Relaxed structures: Ni2InSb

Hydrostatic pressure was applied to Ni2InSb. The atoms and the lattice relaxed at each pressure.

Ni2InSb (Immm), at 2 GPa, relaxed in PBE (VASP):
{"group": "Immm", "cell": {"a": 4.505, "b": 4.508, "c": 6.371}, "sites": [["In", "2a", 0, 0, 0], ["Ni", "4j", 0, 0.5, 0.2499], ["Sb", "2c", 0, 0, 0.5]]}

Ni2InSb (Immm), at 4 GPa, relaxed in PBE (VASP):
{"group": "Immm", "cell": {"a": 4.48, "b": 4.481, "c": 6.34}, "sites": [["In", "2a", 0, 0, 0], ["Ni", "4j", 0, 0.5, 0.25], ["Sb", "2c", 0, 0, 0.5]]}

Ni2InSb (started in Immm), at 6 GPa, relaxed in PBE (VASP):
{"group": "Fm-3m", "cell": {"a": 6.305}, "sites": [["In", "4a", 0, 0, 0], ["Ni", "8c", 0.25, 0.25, 0.25], ["Sb", "4b", 0, 0, 0.5]]}

Ni2InSb (started in Immm), at 8 GPa, relaxed in PBE (VASP):
{"group": "Fm-3m", "cell": {"a": 6.275}, "sites": [["In", "4b", 0, 0, 0.5], ["Ni", "8c", 0.25, 0.25, 0.25], ["Sb", "4a", 0, 0, 0]]}
